Relaxed structures: ScFeCo2C

One point defect at a time was put into ScFeCo2C: C vacancy; Co vacancy. The perfect cell has 30 atoms. Its lattice was held, and the atoms relaxed.

A neutral C vacancy in ScFeCo2C (P4/mmm), 30-atom cell, spin-polarized, relaxed in r2SCAN (our DFT code) (doubtful):
{"group": "C2/m", "cell": {"a": 10.752, "b": 7.614, "c": 8.493, "beta": 108.28}, "sites": [["C", "2a", 0, 0, 0], ["C", "4i", 0.1571, 0.5, 0.6822], ["C", "4i", 0.1697, 0, 0.6632], ["Co", "2c", 0, 0, 0.5], ["Co", "2d", 0, 0.5, 0.5], ["Co", "4g", 0, 0.2503, 0], ["Co", "4i", 0.1685, 0.5, 0.1637], ["Co", "4i", 0.171, 0, 0.1646], ["Co", "8j", 0.1561, 0.2519, 0.6658], ["Fe", "4i", 0.0625, 0.5, 0.8618], ["Fe", "4i", 0.0789, 0, 0.8284], ["Fe", "4i", 0.249, 0.5, 0.5081], ["Sc", "4e", 0.25, 0.25, 0], ["Sc", "8j", 0.0921, 0.2473, 0.3342]]}

A neutral C vacancy in ScFeCo2C (P4/mmm), 30-atom cell, spin-polarized, relaxed in PBEsol (VASP):
{"group": "C2/m", "cell": {"a": 10.67, "b": 7.518, "c": 8.453, "beta": 108.8}, "sites": [["C", "2a", 0, 0, 0], ["C", "4i", 0.1612, 0.5, 0.6774], ["C", "4i", 0.174, 0, 0.6688], ["Co", "2c", 0, 0, 0.5], ["Co", "2d", 0, 0.5, 0.5], ["Co", "4g", 0, 0.2532, 0], ["Co", "4i", 0.1618, 0.5, 0.1612], ["Co", "4i", 0.1671, 0, 0.1669], ["Co", "8j", 0.1651, 0.25, 0.6641], ["Fe", "4i", 0.0802, 0.5, 0.8444], ["Fe", "4i", 0.0832, 0, 0.8312], ["Fe", "4i", 0.2497, 0.5, 0.5059], ["Sc", "4e", 0.25, 0.25, 0], ["Sc", "8j", 0.0836, 0.2517, 0.33]]}

A neutral C vacancy in ScFeCo2C (P4/mmm), 30-atom cell, spin-polarized, relaxed in r2SCAN+rVV10 (our DFT code) (doubtful):
{"group": "C2/m", "cell": {"a": 10.724, "b": 7.59, "c": 8.473, "beta": 108.33}, "sites": [["C", "2a", 0, 0, 0], ["C", "4i", 0.1572, 0.5, 0.6821], ["C", "4i", 0.17, 0, 0.6635], ["Co", "2c", 0, 0, 0.5], ["Co", "2d", 0, 0.5, 0.5], ["Co", "4g", 0, 0.2504, 0], ["Co", "4i", 0.168, 0.5, 0.1636], ["Co", "4i", 0.1708, 0, 0.1649], ["Co", "8j", 0.1565, 0.2518, 0.6656], ["Fe", "4i", 0.0629, 0.5, 0.8615], ["Fe", "4i", 0.0791, 0, 0.8286], ["Fe", "4i", 0.249, 0.5, 0.5078], ["Sc", "4e", 0.25, 0.25, 0], ["Sc", "8j", 0.0917, 0.2473, 0.3343]]}

A neutral Co vacancy in ScFeCo2C (P4/mmm), 30-atom cell, spin-polarized, relaxed in r2SCAN (our DFT code) (doubtful):
{"group": "C2/m", "cell": {"a": 10.752, "b": 7.614, "c": 8.493, "beta": 108.28}, "sites": [["C", "2c", 0, 0, 0.5], ["C", "2d", 0, 0.5, 0.5], ["C", "4i", 0.1545, 0, 0.1567], ["C", "4i", 0.1688, 0.5, 0.1662], ["Co", "2b", 0, 0.5, 0], ["Co", "4h", 0, 0.2495, 0.5], ["Co", "4i", 0.1612, 0, 0.6727], ["Co", "4i", 0.1621, 0.5, 0.6722], ["Co", "8j", 0.1887, 0.2486, 0.1648], ["Fe", "4i", 0.0871, 0.5, 0.3334], ["Fe", "4i", 0.0972, 0, 0.3453], ["Fe", "4i", 0.2396, 0.5, 0.9884], ["Sc", "4f", 0.25, 0.25, 0.5], ["Sc", "8j", 0.0626, 0.2303, 0.837]]}

A neutral Co vacancy in ScFeCo2C (P4/mmm), 30-atom cell, spin-polarized, relaxed in PBEsol (VASP):
{"group": "C2/m", "cell": {"a": 10.67, "b": 7.518, "c": 8.453, "beta": 108.8}, "sites": [["C", "2c", 0, 0, 0.5], ["C", "2d", 0, 0.5, 0.5], ["C", "4i", 0.1511, 0, 0.1509], ["C", "4i", 0.1675, 0.5, 0.1653], ["Co", "2b", 0, 0.5, 0], ["Co", "4h", 0, 0.2499, 0.5], ["Co", "4i", 0.1631, 0, 0.6709], ["Co", "4i", 0.1652, 0.5, 0.6734], ["Co", "8j", 0.1785, 0.2484, 0.1722], ["Fe", "4i", 0.0838, 0.5, 0.3317], ["Fe", "4i", 0.093, 0, 0.3397], ["Fe", "4i", 0.2417, 0.5, 0.9905], ["Sc", "4f", 0.25, 0.25, 0.5], ["Sc", "8j", 0.0746, 0.2343, 0.8426]]}

A neutral Co vacancy in ScFeCo2C (P4/mmm), 30-atom cell, spin-polarized, relaxed in r2SCAN+rVV10 (our DFT code) (doubtful):
{"group": "C2/m", "cell": {"a": 10.724, "b": 7.59, "c": 8.473, "beta": 108.33}, "sites": [["C", "2c", 0, 0, 0.5], ["C", "2d", 0, 0.5, 0.5], ["C", "4i", 0.153, 0, 0.1554], ["C", "4i", 0.1688, 0.5, 0.1659], ["Co", "2b", 0, 0.5, 0], ["Co", "4h", 0, 0.2495, 0.5], ["Co", "4i", 0.1612, 0, 0.6727], ["Co", "4i", 0.1622, 0.5, 0.6724], ["Co", "8j", 0.1886, 0.2485, 0.165], ["Fe", "4i", 0.0871, 0.5, 0.3334], ["Fe", "4i", 0.0972, 0, 0.3453], ["Fe", "4i", 0.2395, 0.5, 0.9882], ["Sc", "4f", 0.25, 0.25, 0.5], ["Sc", "8j", 0.0627, 0.2299, 0.8372]]}
